Relaxed structures: ScInS3

A uniaxial stress strained ScInS3 along [010]. Positive strain is tensile. Indices refer to the conventional cell of the ordered crystal (P21/m). The atoms and the rest of the lattice relaxed, so that the only stress is the imposed one.

ScInS3 (P21/m), relaxed in LDA (CP2K):
{"group": "P2_1/m", "cell": {"a": 6.441, "b": 3.798, "c": 9.842, "beta": 101.83}, "sites": [["In", "2e", 0.4958, 0.25, 0.3161], ["S", "2e", 0.1568, 0.75, 0.7325], ["S", "2e", 0.2211, 0.25, 0.0784], ["S", "2e", 0.3028, 0.75, 0.3873], ["Sc", "2e", 0.0031, 0.75, 0.1584]]}

ScInS3 (P21/m), -0.75% uniaxial strain along [010], relaxed in HSE06+D3 (VASP):
{"group": "P2_1/m", "cell": {"a": 6.485, "b": 3.818, "c": 10.058, "beta": 98.72}, "sites": [["In", "2e", 0.4859, 0.25, 0.2829], ["S", "2e", 0.1483, 0.75, 0.723], ["S", "2e", 0.2265, 0.25, 0.0622], ["S", "2e", 0.3158, 0.75, 0.3723], ["Sc", "2e", 0.0164, 0.75, 0.1627]]}

ScInS3 (P21/m), -0.75% uniaxial strain along [010], relaxed in rVV10 (our DFT code):
{"group": "P2_1/m", "cell": {"a": 6.561, "b": 3.858, "c": 9.961, "beta": 98.51}, "sites": [["In", "2e", 0.4943, 0.25, 0.2894], ["S", "2e", 0.1374, 0.75, 0.7161], ["S", "2e", 0.2306, 0.25, 0.0598], ["S", "2e", 0.3141, 0.75, 0.3773], ["Sc", "2e", 0.018, 0.75, 0.162]]}

ScInS3 (P21/m), -0.75% uniaxial strain along [010], relaxed in r2SCAN+D3(BJ) (our DFT code):
{"group": "P2_1/m", "cell": {"a": 6.489, "b": 3.82, "c": 9.926, "beta": 99.17}, "sites": [["In", "2e", 0.4897, 0.25, 0.2903], ["S", "2e", 0.1455, 0.75, 0.721], ["S", "2e", 0.2294, 0.25, 0.0633], ["S", "2e", 0.3151, 0.75, 0.3779], ["Sc", "2e", 0.0164, 0.75, 0.1629]]}

ScInS3 (P21/m), +0.75% uniaxial strain along [010], relaxed in HSE06+D3 (VASP):
{"group": "P2_1/m", "cell": {"a": 6.464, "b": 3.876, "c": 10.019, "beta": 98.93}, "sites": [["In", "2e", 0.487, 0.25, 0.2856], ["S", "2e", 0.1472, 0.75, 0.7244], ["S", "2e", 0.2258, 0.25, 0.0636], ["S", "2e", 0.3183, 0.75, 0.3728], ["Sc", "2e", 0.0161, 0.75, 0.1626]]}

ScInS3 (P21/m), +0.75% uniaxial strain along [010], relaxed in rVV10 (our DFT code):
{"group": "P2_1/m", "cell": {"a": 6.542, "b": 3.916, "c": 9.941, "beta": 98.77}, "sites": [["In", "2e", 0.4953, 0.25, 0.2923], ["S", "2e", 0.1368, 0.75, 0.7183], ["S", "2e", 0.2298, 0.25, 0.0615], ["S", "2e", 0.3161, 0.75, 0.3774], ["Sc", "2e", 0.0173, 0.75, 0.1617]]}

ScInS3 (P21/m), +0.75% uniaxial strain along [010], relaxed in r2SCAN+D3(BJ) (our DFT code):
{"group": "P2_1/m", "cell": {"a": 6.48, "b": 3.878, "c": 9.912, "beta": 99.89}, "sites": [["In", "2e", 0.4897, 0.25, 0.2981], ["S", "2e", 0.1497, 0.75, 0.7255], ["S", "2e", 0.2263, 0.25, 0.0683], ["S", "2e", 0.3142, 0.75, 0.3805], ["Sc", "2e", 0.0123, 0.75, 0.1623]]}

ScInS3 (P21/m), +1.5% uniaxial strain along [010], relaxed in HSE06+D3 (VASP):
{"group": "P2_1/m", "cell": {"a": 6.456, "b": 3.905, "c": 9.999, "beta": 99.09}, "sites": [["In", "2e", 0.4876, 0.25, 0.2873], ["S", "2e", 0.1469, 0.75, 0.7253], ["S", "2e", 0.2252, 0.25, 0.0646], ["S", "2e", 0.3195, 0.75, 0.3732], ["Sc", "2e", 0.0158, 0.75, 0.1626]]}

ScInS3 (P21/m), +1.5% uniaxial strain along [010], relaxed in rVV10 (our DFT code):
{"group": "P2_1/m", "cell": {"a": 6.534, "b": 3.945, "c": 9.932, "beta": 98.97}, "sites": [["In", "2e", 0.4957, 0.25, 0.2945], ["S", "2e", 0.137, 0.75, 0.7197], ["S", "2e", 0.2292, 0.25, 0.0627], ["S", "2e", 0.3167, 0.75, 0.3777], ["Sc", "2e", 0.0166, 0.75, 0.1615]]}

ScInS3 (P21/m), +1.5% uniaxial strain along [010], relaxed in r2SCAN+D3(BJ) (our DFT code):
{"group": "P2_1/m", "cell": {"a": 6.482, "b": 3.907, "c": 9.905, "beta": 100.63}, "sites": [["In", "2e", 0.4905, 0.25, 0.3053], ["S", "2e", 0.1543, 0.75, 0.7293], ["S", "2e", 0.2235, 0.25, 0.0729], ["S", "2e", 0.3126, 0.75, 0.3831], ["Sc", "2e", 0.0082, 0.75, 0.1617]]}

ScInS3 (P21/m), +1.5% uniaxial strain along [010], relaxed in LDA (CP2K):
{"group": "P2_1/m", "cell": {"a": 6.425, "b": 3.855, "c": 9.835, "beta": 102.13}, "sites": [["In", "2e", 0.4975, 0.25, 0.3189], ["S", "2e", 0.1584, 0.75, 0.736], ["S", "2e", 0.2189, 0.25, 0.0806], ["S", "2e", 0.3048, 0.75, 0.387], ["Sc", "2e", 0.0015, 0.75, 0.1579]]}

ScInS3 (P21/m), +1.5% uniaxial strain along [010], other dimensions held, relaxed in HSE06+D3 (VASP):
{"group": "P2_1/m", "cell": {"a": 6.476, "b": 3.905, "c": 10.038, "beta": 98.82}, "sites": [["In", "2e", 0.4852, 0.25, 0.2848], ["S", "2e", 0.1496, 0.75, 0.7266], ["S", "2e", 0.2236, 0.25, 0.0642], ["S", "2e", 0.3182, 0.75, 0.3715], ["Sc", "2e", 0.015, 0.75, 0.1626]]}

ScInS3 (P21/m), +1.5% uniaxial strain along [010], other dimensions held, relaxed in rVV10 (our DFT code):
{"group": "P2_1/m", "cell": {"a": 6.551, "b": 3.945, "c": 9.95, "beta": 98.6}, "sites": [["In", "2e", 0.4931, 0.25, 0.2926], ["S", "2e", 0.1397, 0.75, 0.7205], ["S", "2e", 0.2278, 0.25, 0.0623], ["S", "2e", 0.3152, 0.75, 0.377], ["Sc", "2e", 0.016, 0.75, 0.1616]]}

ScInS3 (P21/m), +1.5% uniaxial strain along [010], other dimensions held, relaxed in r2SCAN+D3(BJ) (our DFT code):
{"group": "P2_1/m", "cell": {"a": 6.485, "b": 3.907, "c": 9.922, "beta": 99.54}, "sites": [["In", "2e", 0.4876, 0.25, 0.2965], ["S", "2e", 0.1514, 0.75, 0.7271], ["S", "2e", 0.2248, 0.25, 0.068], ["S", "2e", 0.3144, 0.75, 0.3792], ["Sc", "2e", 0.012, 0.75, 0.1623]]}
